Relaxed structures: VPt

In VPt, every Pt atom was replaced by Ru, Rh or Pd. Each began in the structure of VPt, and the atoms and the lattice relaxed within its symmetry.

VPd (P4/mmm), relaxed in LDA (GPAW):
{"group": "P4/mmm", "cell": {"a": 2.63, "c": 3.84}, "sites": [["Pd", "1a", 0, 0, 0], ["V", "1d", 0.5, 0.5, 0.5]]}

VRh (P4/mmm), held on the lattice of VPt, spin-polarized, relaxed in PBEsol (Quantum ESPRESSO):
{"group": "P4/mmm", "cell": {"a": 2.668, "c": 3.861}, "sites": [["Rh", "1a", 0, 0, 0], ["V", "1d", 0.5, 0.5, 0.5]]}

VRh (P4/mmm), held on the lattice of VPt, spin-polarized, relaxed in LDA (GPAW):
{"group": "P4/mmm", "cell": {"a": 2.649, "c": 3.84}, "sites": [["Rh", "1a", 0, 0, 0], ["V", "1d", 0.5, 0.5, 0.5]]}

VRh (P4/mmm), held on the lattice of VPt, spin-polarized, relaxed in r2SCAN (VASP):
{"group": "P4/mmm", "cell": {"a": 2.686, "c": 3.891}, "sites": [["Rh", "1a", 0, 0, 0], ["V", "1d", 0.5, 0.5, 0.5]]}
